Relaxed structures: InGaTe2

One point defect at a time was put into a sheet of InGaTe2: Ga vacancy; In-on-Ga antisite; Te-on-Ga antisite. The perfect cell has 36 atoms. Its lattice was held, and the atoms relaxed.

A sheet of InGaTe2, relaxed in r2SCAN:
36
Lattice="12.6157 0 0 -6.3079 10.9255 0 0 0 18.3696" pbc="T T F"
Te 2.103 1.214 6.551
Te 6.308 1.214 6.551
Te 10.513 1.214 6.551
Te 0 4.856 6.551
Te 4.205 4.856 6.551
Te 8.41 4.856 6.551
Te -2.103 8.498 6.551
Te 2.103 8.498 6.551
Te 6.308 8.498 6.551
Ga 0 2.428 7.765
Ga 4.205 2.428 7.765
Ga 8.41 2.428 7.765
Ga -2.103 6.07 7.765
Ga 2.103 6.07 7.765
Ga 6.308 6.07 7.765
Ga -4.205 9.712 7.765
Ga 0 9.712 7.765
Ga 4.205 9.712 7.765
In 0 2.428 10.381
In 4.205 2.428 10.381
In 8.41 2.428 10.381
In -2.103 6.07 10.381
In 2.103 6.07 10.381
In 6.308 6.07 10.381
In -4.205 9.712 10.381
In 0 9.712 10.381
In 4.205 9.712 10.381
Te 2.103 1.214 11.818
Te 6.308 1.214 11.818
Te 10.513 1.214 11.818
Te 0 4.856 11.818
Te 4.205 4.856 11.818
Te 8.41 4.856 11.818
Te -2.103 8.498 11.818
Te 2.103 8.498 11.818
Te 6.308 8.498 11.818

A neutral Ga vacancy in a sheet of InGaTe2, 36-atom cell, relaxed in r2SCAN:
35
Lattice="12.6157 0 0 -6.3079 10.9255 0 0 0 18.3696" pbc="T T F"
Te 6.308 1.196 6.569
Te 4.205 4.856 6.626
Te 8.411 4.856 6.626
Te -2.087 8.507 6.569
Te 2.087 8.507 6.569
Te 6.308 8.498 6.626
Te 1.977 1.286 6.95
Te 10.639 1.286 6.95
Te 0 4.711 6.95
Ga 4.239 2.408 7.808
Ga 8.376 2.408 7.808
Ga -2.102 6.109 7.808
Ga 2.102 6.109 7.808
Ga 6.308 6.07 7.807
Ga -4.171 9.692 7.808
Ga 0 9.712 7.796
Ga 4.171 9.692 7.808
In 0 2.428 9.157
In 4.259 2.437 10.425
In 8.356 2.437 10.425
In -2.138 6.112 10.425
In 2.138 6.112 10.425
In 6.308 6.07 10.442
In -4.187 9.66 10.425
In 0 9.712 10.431
In 4.187 9.66 10.425
Te 1.852 1.359 11.352
Te 10.764 1.359 11.352
Te 0 4.566 11.352
Te 6.308 1.191 11.914
Te 4.206 4.856 11.875
Te 8.409 4.856 11.875
Te -2.082 8.509 11.914
Te 2.082 8.509 11.914
Te 6.308 8.496 11.875

A neutral Ga vacancy in a sheet of InGaTe2, 36-atom cell, relaxed in PBEsol:
35
Lattice="12.482 0 0 -6.241 10.8097 0 0 0 18.3696" pbc="T T F"
Te 6.241 1.18 6.552
Te 4.163 4.806 6.604
Te 8.319 4.806 6.604
Te -2.062 8.418 6.552
Te 2.062 8.418 6.552
Te 6.241 8.405 6.604
Te 1.946 1.279 6.954
Te 10.536 1.279 6.954
Te 0 4.649 6.954
Ga 4.206 2.393 7.821
Ga 8.276 2.393 7.821
Ga -2.095 6.05 7.821
Ga 2.095 6.05 7.821
Ga 6.241 6.005 7.813
Ga -4.129 9.574 7.821
Ga 0 9.609 7.805
Ga 4.129 9.574 7.821
In 0 2.402 9.063
In 4.228 2.423 10.421
In 8.254 2.423 10.421
In 6.241 6.005 10.427
In -2.132 6.053 10.421
In 2.132 6.053 10.421
In -4.145 9.54 10.421
In 4.145 9.54 10.421
In 0 9.609 10.421
Te 1.789 1.369 11.332
Te 10.693 1.369 11.332
Te 0 4.468 11.332
Te 6.241 1.169 11.948
Te 4.167 4.808 11.913
Te 8.315 4.808 11.913
Te -2.053 8.423 11.948
Te 2.053 8.423 11.948
Te 6.241 8.4 11.913

A neutral In-on-Ga antisite in a sheet of InGaTe2, 36-atom cell, relaxed in r2SCAN:
36
Lattice="12.6157 0 0 -6.3079 10.9255 0 0 0 18.3696" pbc="T T F"
Te 2.203 1.156 6.458
Te 10.413 1.156 6.458
Te 0 4.972 6.458
Te 6.308 1.218 6.557
Te 4.199 4.852 6.559
Te 8.417 4.852 6.559
Te -2.106 8.496 6.557
Te 2.106 8.496 6.557
Te 6.308 8.505 6.559
In 0 2.428 7.776
Ga 4.205 2.412 7.758
Ga 8.411 2.412 7.758
Ga -2.089 6.077 7.758
Ga 2.089 6.077 7.758
Ga 6.308 6.07 7.761
Ga -4.192 9.72 7.758
Ga 0 9.712 7.765
Ga 4.192 9.72 7.758
In 4.189 2.419 10.378
In 8.427 2.419 10.378
In -2.087 6.06 10.378
In 2.087 6.06 10.378
In 6.308 6.07 10.374
In -4.206 9.73 10.378
In 0 9.712 10.38
In 4.206 9.73 10.378
In 0 2.428 10.545
Te 6.308 1.219 11.806
Te 4.202 4.854 11.804
Te 8.414 4.854 11.804
Te -2.107 8.495 11.806
Te 2.107 8.495 11.806
Te 6.308 8.502 11.804
Te 2.139 1.193 11.89
Te 10.477 1.193 11.89
Te 0 4.898 11.89

A neutral In-on-Ga antisite in a sheet of InGaTe2, 36-atom cell, relaxed in PBEsol:
36
Lattice="12.482 0 0 -6.241 10.8097 0 0 0 18.3696" pbc="T T F"
Te 2.178 1.145 6.452
Te 10.304 1.145 6.452
Te 0 4.917 6.452
Te 6.241 1.206 6.551
Te 4.154 4.801 6.552
Te 8.328 4.801 6.552
Te -2.084 8.405 6.551
Te 2.084 8.405 6.551
Te 6.241 8.415 6.552
In 0 2.402 7.788
Ga 4.159 2.388 7.766
Ga 8.323 2.388 7.766
Ga -2.067 6.011 7.766
Ga 2.067 6.011 7.766
Ga 6.241 6.005 7.768
Ga -4.149 9.617 7.766
Ga 0 9.609 7.772
Ga 4.149 9.617 7.766
In 4.144 2.394 10.369
In 8.338 2.394 10.369
In -2.064 5.995 10.369
In 2.064 5.995 10.369
In 6.241 6.005 10.366
In -4.162 9.628 10.369
In 0 9.609 10.371
In 4.162 9.628 10.369
In 0 2.402 10.539
Te 6.241 1.207 11.811
Te 4.157 4.802 11.811
Te 8.325 4.802 11.811
Te -2.085 8.405 11.811
Te 2.086 8.405 11.811
Te 6.241 8.412 11.811
Te 2.119 1.179 11.896
Te 10.363 1.179 11.896
Te 0 4.849 11.896

A neutral Te-on-Ga antisite in a sheet of InGaTe2, 36-atom cell, relaxed in r2SCAN:
36
Lattice="12.6157 0 0 -6.3079 10.9255 0 0 0 18.3696" pbc="T T F"
Te 2.436 1.022 6.384
Te 10.18 1.022 6.384
Te 0 5.24 6.384
Te 6.308 1.221 6.553
Te 4.19 4.847 6.57
Te 8.426 4.847 6.57
Te -2.109 8.494 6.553
Te 2.109 8.494 6.553
Te 6.308 8.516 6.57
Ga 6.308 6.07 7.749
Te 0 2.428 7.779
Ga 4.228 2.404 7.767
Ga 8.388 2.404 7.767
Ga -2.093 6.101 7.767
Ga 2.093 6.101 7.767
Ga -4.173 9.704 7.767
Ga 0 9.712 7.756
Ga 4.173 9.704 7.767
In 4.201 2.423 10.381
In 8.415 2.423 10.381
In -2.096 6.068 10.381
In 2.096 6.068 10.381
In 6.308 6.07 10.364
In -4.203 9.718 10.381
In 0 9.712 10.375
In 4.203 9.718 10.381
In 0 2.428 10.62
Te 6.308 1.212 11.819
Te 4.206 4.856 11.809
Te 8.41 4.856 11.809
Te -2.101 8.499 11.819
Te 2.101 8.499 11.819
Te 6.308 8.497 11.809
Te 2.157 1.182 11.898
Te 10.458 1.182 11.898
Te 0 4.919 11.898

A neutral Te-on-Ga antisite in a sheet of InGaTe2, 36-atom cell, relaxed in PBEsol:
36
Lattice="12.482 0 0 -6.241 10.8097 0 0 0 18.3696" pbc="T T F"
Te 2.43 0.999 6.387
Te 10.052 0.999 6.387
Te 0 5.208 6.387
Te 6.241 1.209 6.547
Te -2.087 8.404 6.547
Te 2.087 8.404 6.547
Te 4.148 4.797 6.563
Te 8.334 4.797 6.563
Te 6.241 8.423 6.563
Te 0 2.402 7.685
Ga 4.189 2.391 7.788
Ga 8.293 2.391 7.788
Ga -2.085 6.036 7.788
Ga 2.085 6.036 7.788
Ga 6.241 6.005 7.762
Ga -4.136 9.59 7.788
Ga 0 9.609 7.764
Ga 4.136 9.59 7.788
In 4.16 2.402 10.385
In 8.322 2.402 10.385
In -2.08 6.005 10.385
In 2.08 6.005 10.385
In 6.241 6.005 10.363
In -4.161 9.609 10.385
In 0 9.609 10.367
In 4.161 9.609 10.385
In 0 2.402 10.53
Te 6.241 1.195 11.834
Te 4.165 4.807 11.831
Te 8.317 4.807 11.831
Te -2.075 8.41 11.834
Te 2.075 8.41 11.834
Te 6.241 8.402 11.831
Te 2.118 1.179 11.881
Te 10.364 1.179 11.881
Te 0 4.848 11.881
